Relaxed structures: Ge6SSeTe4

In Ge6SSeTe4, every Ge atom was replaced by Cd or Sn. Each began in the structure of Ge6SSeTe4, and the atoms and the lattice relaxed within its symmetry.

Ge6SSeTe4 (P-3m1), unstable to distortion according to a learned potential, relaxed in PBEsol (VASP):
{"group": "P-3m1", "cell": {"a": 4.075, "c": 19.906}, "sites": [["Ge", "2c", 0, 0, 0.2463], ["Ge", "2d", "1/3", "2/3", 0.0698], ["Ge", "2d", "1/3", "2/3", 0.5772], ["S", "1a", 0, 0, 0], ["Se", "1b", 0, 0, 0.5], ["Te", "2d", "1/3", "2/3", 0.3348], ["Te", "2d", "1/3", "2/3", 0.8421]]}

Ge6SSeTe4 (P-3m1), unstable to distortion according to a learned potential, relaxed in vdW-DF2 (VASP):
{"group": "P-3m1", "cell": {"a": 4.341, "c": 21.223}, "sites": [["Ge", "2c", 0, 0, 0.2469], ["Ge", "2d", "1/3", "2/3", 0.0715], ["Ge", "2d", "1/3", "2/3", 0.5776], ["S", "1a", 0, 0, 0], ["Se", "1b", 0, 0, 0.5], ["Te", "2d", "1/3", "2/3", 0.3348], ["Te", "2d", "1/3", "2/3", 0.8408]]}

Ge6SSeTe4 (P-3m1), unstable to distortion according to a learned potential, relaxed in revTPSS (VASP):
{"group": "P-3m1", "cell": {"a": 4.105, "c": 20.001}, "sites": [["Ge", "2c", 0, 0, 0.2462], ["Ge", "2d", "1/3", "2/3", 0.0697], ["Ge", "2d", "1/3", "2/3", 0.5772], ["S", "1a", 0, 0, 0], ["Se", "1b", 0, 0, 0.5], ["Te", "2d", "1/3", "2/3", 0.3347], ["Te", "2d", "1/3", "2/3", 0.8422]]}

Cd6SSeTe4 (P-3m1), unstable to distortion according to a learned potential, relaxed in PBEsol (VASP):
{"group": "P-3m1", "cell": {"a": 4.107, "c": 20.563}, "sites": [["Cd", "2c", 0, 0, 0.2469], ["Cd", "2d", "1/3", "2/3", 0.0707], ["Cd", "2d", "1/3", "2/3", 0.5766], ["S", "1a", 0, 0, 0], ["Se", "1b", 0, 0, 0.5], ["Te", "2d", "1/3", "2/3", 0.3343], ["Te", "2d", "1/3", "2/3", 0.8403]]}

Cd6SSeTe4 (P-3m1), unstable to distortion according to a learned potential, relaxed in vdW-DF2 (VASP):
{"group": "P-3m1", "cell": {"a": 4.351, "c": 21.705}, "sites": [["Cd", "2c", 0, 0, 0.2469], ["Cd", "2d", "1/3", "2/3", 0.0708], ["Cd", "2d", "1/3", "2/3", 0.5765], ["S", "1a", 0, 0, 0], ["Se", "1b", 0, 0, 0.5], ["Te", "2d", "1/3", "2/3", 0.3343], ["Te", "2d", "1/3", "2/3", 0.8406]]}

Sn6SSeTe4 (P-3m1), relaxed in vdW-DF2 (VASP):
{"group": "P-3m1", "cell": {"a": 4.599, "c": 22.521}, "sites": [["S", "1a", 0, 0, 0], ["Se", "1b", 0, 0, 0.5], ["Sn", "2c", 0, 0, 0.2469], ["Sn", "2d", "1/3", "2/3", 0.0713], ["Sn", "2d", "1/3", "2/3", 0.5774], ["Te", "2d", "1/3", "2/3", 0.3347], ["Te", "2d", "1/3", "2/3", 0.8408]]}

Sn6SSeTe4 (P-3m1), relaxed in revTPSS (VASP):
{"group": "P-3m1", "cell": {"a": 4.378, "c": 21.216}, "sites": [["S", "1a", 0, 0, 0], ["Se", "1b", 0, 0, 0.5], ["Sn", "2c", 0, 0, 0.2461], ["Sn", "2d", "1/3", "2/3", 0.0689], ["Sn", "2d", "1/3", "2/3", 0.5766], ["Te", "2d", "1/3", "2/3", 0.3348], ["Te", "2d", "1/3", "2/3", 0.8427]]}

Sn6SSeTe4 (P-3m1), held on the lattice of Ge6SSeTe4, relaxed in r2SCAN (VASP):
{"group": "P-3m1", "cell": {"a": 4.12, "c": 20.114}, "sites": [["S", "1a", 0, 0, 0], ["Se", "1b", 0, 0, 0.5], ["Sn", "2c", 0, 0, 0.2458], ["Sn", "2d", "1/3", "2/3", 0.0684], ["Sn", "2d", "1/3", "2/3", 0.5767], ["Te", "2d", "1/3", "2/3", 0.3348], ["Te", "2d", "1/3", "2/3", 0.8433]]}

Sn6SSeTe4 (P-3m1), held on the lattice of Ge6SSeTe4, relaxed in PBEsol (VASP):
{"group": "P-3m1", "cell": {"a": 4.075, "c": 19.905}, "sites": [["S", "1a", 0, 0, 0], ["Se", "1b", 0, 0, 0.5], ["Sn", "2c", 0, 0, 0.2455], ["Sn", "2d", "1/3", "2/3", 0.0675], ["Sn", "2d", "1/3", "2/3", 0.5765], ["Te", "2d", "1/3", "2/3", 0.3348], ["Te", "2d", "1/3", "2/3", 0.8439]]}

Sn6SSeTe4 (P-3m1), held on the lattice of Ge6SSeTe4, relaxed in vdW-DF2 (VASP):
{"group": "P-3m1", "cell": {"a": 4.34, "c": 21.226}, "sites": [["S", "1a", 0, 0, 0], ["Se", "1b", 0, 0, 0.5], ["Sn", "2c", 0, 0, 0.2465], ["Sn", "2d", "1/3", "2/3", 0.0703], ["Sn", "2d", "1/3", "2/3", 0.5772], ["Te", "2d", "1/3", "2/3", 0.3347], ["Te", "2d", "1/3", "2/3", 0.8417]]}
